Relaxed structures: Sc3Co2Ga

In Sc3Co2Ga, every Sc atom was replaced by Mg or Y. Each began in the structure of Sc3Co2Ga, and the atoms and the lattice relaxed within its symmetry.

Sc3Co2Ga (P4/mmm), spin-polarized, relaxed in HSE03 (our DFT code) (doubtful):
{"group": "P4/mmm", "cell": {"a": 3.248, "c": 9.882}, "sites": [["Co", "2h", 0.5, 0.5, 0.1679], ["Ga", "1d", 0.5, 0.5, 0.5], ["Sc", "1a", 0, 0, 0], ["Sc", "2g", 0, 0, 0.3174]]}

Mg3Co2Ga (P4/mmm), spin-polarized, relaxed in r2SCAN (VASP) (doubtful):
{"group": "P4/mmm", "cell": {"a": 3.227, "c": 9.275}, "sites": [["Co", "2h", 0.5, 0.5, 0.1642], ["Ga", "1d", 0.5, 0.5, 0.5], ["Mg", "1a", 0, 0, 0], ["Mg", "2g", 0, 0, 0.3178]]}

Mg3Co2Ga (P4/mmm), spin-polarized, relaxed in HSE03 (our DFT code) (doubtful):
{"group": "P4/mmm", "cell": {"a": 3.314, "c": 9.445}, "sites": [["Co", "2h", 0.5, 0.5, 0.1676], ["Ga", "1d", 0.5, 0.5, 0.5], ["Mg", "1a", 0, 0, 0], ["Mg", "2g", 0, 0, 0.3236]]}

Mg3Co2Ga (P4/mmm), spin-polarized, relaxed in HSE06 (our DFT code) (doubtful):
{"group": "P4/mmm", "cell": {"a": 3.317, "c": 9.415}, "sites": [["Co", "2h", 0.5, 0.5, 0.1681], ["Ga", "1d", 0.5, 0.5, 0.5], ["Mg", "1a", 0, 0, 0], ["Mg", "2g", 0, 0, 0.3241]]}

Y3Co2Ga (P4/mmm), spin-polarized, relaxed in r2SCAN (VASP):
{"group": "P4/mmm", "cell": {"a": 3.441, "c": 10.509}, "sites": [["Co", "2h", 0.5, 0.5, 0.1656], ["Ga", "1d", 0.5, 0.5, 0.5], ["Y", "1a", 0, 0, 0], ["Y", "2g", 0, 0, 0.3187]]}

Y3Co2Ga (P4/mmm), spin-polarized, relaxed in HSE03 (our DFT code):
{"group": "P4/mmm", "cell": {"a": 3.494, "c": 10.567}, "sites": [["Co", "2h", 0.5, 0.5, 0.1677], ["Ga", "1d", 0.5, 0.5, 0.5], ["Y", "1a", 0, 0, 0], ["Y", "2g", 0, 0, 0.3219]]}

Y3Co2Ga (P4/mmm), spin-polarized, relaxed in HSE06 (our DFT code):
{"group": "P4/mmm", "cell": {"a": 3.494, "c": 10.56}, "sites": [["Co", "2h", 0.5, 0.5, 0.1679], ["Ga", "1d", 0.5, 0.5, 0.5], ["Y", "1a", 0, 0, 0], ["Y", "2g", 0, 0, 0.322]]}

Y3Co2Ga (P4/mmm), held on the lattice of Sc3Co2Ga, relaxed in PBEsol (our DFT code):
{"group": "P4/mmm", "cell": {"a": 3.137, "c": 9.645}, "sites": [["Co", "2h", 0.5, 0.5, 0.1592], ["Ga", "1d", 0.5, 0.5, 0.5], ["Y", "1a", 0, 0, 0], ["Y", "2g", 0, 0, 0.3169]]}

Y3Co2Ga (P4/mmm), held on the lattice of Sc3Co2Ga, relaxed in r2SCAN (VASP):
{"group": "P4/mmm", "cell": {"a": 3.2, "c": 9.84}, "sites": [["Co", "2h", 0.5, 0.5, 0.1594], ["Ga", "1d", 0.5, 0.5, 0.5], ["Y", "1a", 0, 0, 0], ["Y", "2g", 0, 0, 0.3176]]}

Y3Co2Ga (P4/mmm), held on the lattice of Sc3Co2Ga, relaxed in HSE03 (our DFT code):
{"group": "P4/mmm", "cell": {"a": 3.248, "c": 9.882}, "sites": [["Co", "2h", 0.5, 0.5, 0.1603], ["Ga", "1d", 0.5, 0.5, 0.5], ["Y", "1a", 0, 0, 0], ["Y", "2g", 0, 0, 0.3175]]}

Y3Co2Ga (P4/mmm), held on the lattice of Sc3Co2Ga, relaxed in HSE06 (our DFT code):
{"group": "P4/mmm", "cell": {"a": 3.244, "c": 9.885}, "sites": [["Co", "2h", 0.5, 0.5, 0.1604], ["Ga", "1d", 0.5, 0.5, 0.5], ["Y", "1a", 0, 0, 0], ["Y", "2g", 0, 0, 0.3176]]}
